Relaxed structures: CsPbF3

In CsPbF3, a fraction x of the Pb atoms was replaced by Sn. Every composition used one cell of 20 atoms with 4 of these sites, and the atoms and the lattice relaxed.

Cs2SnPbF6 (P4/mmm), relaxed in PBEsol (GPAW):
{"group": "P4/mmm", "cell": {"a": 6.718, "c": 4.763}, "sites": [["Cs", "2e", 0, 0.5, 0.5], ["F", "1b", 0, 0, 0.5], ["F", "1d", 0.5, 0.5, 0.5], ["F", "4j", 0.2459, 0.2459, 0], ["Pb", "1c", 0.5, 0.5, 0], ["Sn", "1a", 0, 0, 0]]}
